Relaxed structures: Zn2SnGeN4

A uniaxial stress strained Zn2SnGeN4 along [100]. Positive strain is tensile. Indices refer to the conventional cell of the ordered crystal (Pc). The atoms and the rest of the lattice relaxed, so that the only stress is the imposed one.

Zn2SnGeN4 (Pc), relaxed in PBEsol (VASP):
{"group": "Pc", "cell": {"a": 5.335, "b": 6.582, "c": 5.629, "beta": 90.08}, "sites": [["Ge", "2a", 0.0009, 0.383, 0.916], ["N", "2a", 0.3501, 0.3823, 0.9147], ["N", "2a", 0.379, 0.1287, 0.4232], ["N", "2a", 0.8842, 0.3925, 0.5975], ["N", "2a", 0.8879, 0.1431, 0.0632], ["Sn", "2a", 0.4993, 0.134, 0.0802], ["Zn", "2a", 0.5007, 0.38, 0.5865], ["Zn", "2a", 0.9998, 0.1305, 0.4187]]}

Zn2SnGeN4 (Pc), -2% uniaxial strain along [100], relaxed in PBEsol (VASP):
{"group": "Pc", "cell": {"a": 5.228, "b": 6.617, "c": 5.655, "beta": 90.05}, "sites": [["Ge", "2a", 0.9998, 0.3835, 0.9157], ["N", "2a", 0.3539, 0.3825, 0.9146], ["N", "2a", 0.3805, 0.1289, 0.4234], ["N", "2a", 0.8857, 0.3929, 0.5977], ["N", "2a", 0.8908, 0.1436, 0.0628], ["Sn", "2a", 0.4962, 0.1333, 0.0805], ["Zn", "2a", 0.499, 0.3795, 0.5863], ["Zn", "2a", 0.9962, 0.1314, 0.419]]}

Zn2SnGeN4 (Pc), -1% uniaxial strain along [100], relaxed in PBEsol (VASP):
{"group": "Pc", "cell": {"a": 5.281, "b": 6.599, "c": 5.642, "beta": 90.06}, "sites": [["Ge", "2a", 0.0004, 0.3833, 0.9158], ["N", "2a", 0.3519, 0.3824, 0.9146], ["N", "2a", 0.3797, 0.1288, 0.4233], ["N", "2a", 0.8849, 0.3927, 0.5976], ["N", "2a", 0.8893, 0.1434, 0.063], ["Sn", "2a", 0.4978, 0.1336, 0.0804], ["Zn", "2a", 0.4999, 0.3797, 0.5864], ["Zn", "2a", 0.9981, 0.1309, 0.4188]]}

Zn2SnGeN4 (Pc), +1% uniaxial strain along [100], relaxed in PBEsol (VASP):
{"group": "Pc", "cell": {"a": 5.388, "b": 6.566, "c": 5.618, "beta": 90.09}, "sites": [["Ge", "2a", 0.0014, 0.3827, 0.9161], ["N", "2a", 0.3483, 0.3822, 0.9147], ["N", "2a", 0.3784, 0.1286, 0.423], ["N", "2a", 0.8837, 0.3923, 0.5975], ["N", "2a", 0.8867, 0.1429, 0.0634], ["Sn", "2a", 0.5007, 0.1343, 0.08], ["Zn", "2a", 0.0015, 0.1301, 0.4185], ["Zn", "2a", 0.5013, 0.3802, 0.5867]]}

Zn2SnGeN4 (Pc), +2% uniaxial strain along [100], relaxed in PBEsol (VASP):
{"group": "Pc", "cell": {"a": 5.441, "b": 6.551, "c": 5.606, "beta": 90.1}, "sites": [["Ge", "2a", 0.0019, 0.3824, 0.9163], ["N", "2a", 0.3467, 0.3821, 0.9148], ["N", "2a", 0.3779, 0.1285, 0.4229], ["N", "2a", 0.8833, 0.3921, 0.5974], ["N", "2a", 0.8855, 0.1427, 0.0637], ["Sn", "2a", 0.502, 0.1346, 0.0799], ["Zn", "2a", 0.003, 0.1297, 0.4183], ["Zn", "2a", 0.5016, 0.3804, 0.5868]]}

Zn2SnGeN4 (Pc), +2% uniaxial strain along [100], other dimensions held, relaxed in PBEsol (VASP):
{"group": "Pc", "cell": {"a": 5.441, "b": 6.582, "c": 5.629, "beta": 90.08}, "sites": [["Ge", "2a", 0.0017, 0.3825, 0.9165], ["N", "2a", 0.3472, 0.3818, 0.9151], ["N", "2a", 0.3785, 0.1283, 0.4225], ["N", "2a", 0.8838, 0.3924, 0.5977], ["N", "2a", 0.8857, 0.143, 0.0634], ["Sn", "2a", 0.5015, 0.1344, 0.0797], ["Zn", "2a", 0.0027, 0.1297, 0.4183], ["Zn", "2a", 0.5009, 0.3803, 0.5867]]}
